Crystal record: CeCo2Ga2 (I4/mmm)

CeCo2Ga2 was modelled from CeIr2Si2 (I4/mmm) by replacing Si by Ga, then replacing Ir by Co.

PBEsol: plane-wave DFT (VASP), gave the structure
PET-OMat-S: machine-learned potential, relaxed for itself

Computing times, on virtual CPUs of a shared server
Method | k-points | One run
PBEsol (VASP) | 10×10×10 | 2.5 min on 2 CPUs
PET-OMat-S | n/a | under 1 s on 1 CPU
One run is the wall time to compute the 5-atom cell from scratch, at fixed geometry with those k-points, plus any analysis of its bands, orbitals and charges, which differs between methods.

The density of states is a broadened average over interpolated bands, and can be 20% or more from the value at the Fermi level itself. The properties listed below are for a state with no moment on Co.

Property | PBEsol | PET-OMat-S
Formation energy (eV/atom) | −0.380 | −0.376
Volume per atom (Å³) | 15.85 | 16.70
Bulk modulus (GPa) | n/a | 100
Density of states at E_F (states/eV per atom) | 1.22 | n/a

It has no band gap in PBEsol, and the states at the Fermi level are mainly Ce f and Co d.

At 0 K, PET-OMat-S finds no imaginary vibration in a supercell of 40 atoms.

The crystal is tetragonal (I4/mmm). Its primitive cell in extended XYZ format, in Å:
5
Lattice="-4.0445 0 0 0 4.0445 0 2.0222 -2.0222 -4.8439" pbc="T T T"
Ga 0 0 -3.575
Ga -2.022 2.022 -1.269
Ce 0 0 0
Co 0 2.022 -2.422
Co -2.022 0 -2.422